Relaxed structures: In2GaAlO6

In In2GaAlO6, every In atom was replaced by Sc, Y or La. Each began in the structure of In2GaAlO6, and the atoms and the lattice relaxed within its symmetry.

La2GaAlO6 (R-3), held on the lattice of In2GaAlO6, relaxed in PBEsol:
{"group": "R-3", "cell": {"a": 5.205, "c": 13.584}, "sites": [["Al", "3b", 0, 0, 0.5], ["Ga", "3a", 0, 0, 0], ["La", "6c", 0, 0, 0.2493], ["O", "18f", 0.0049, 0.5392, 0.2479]]}
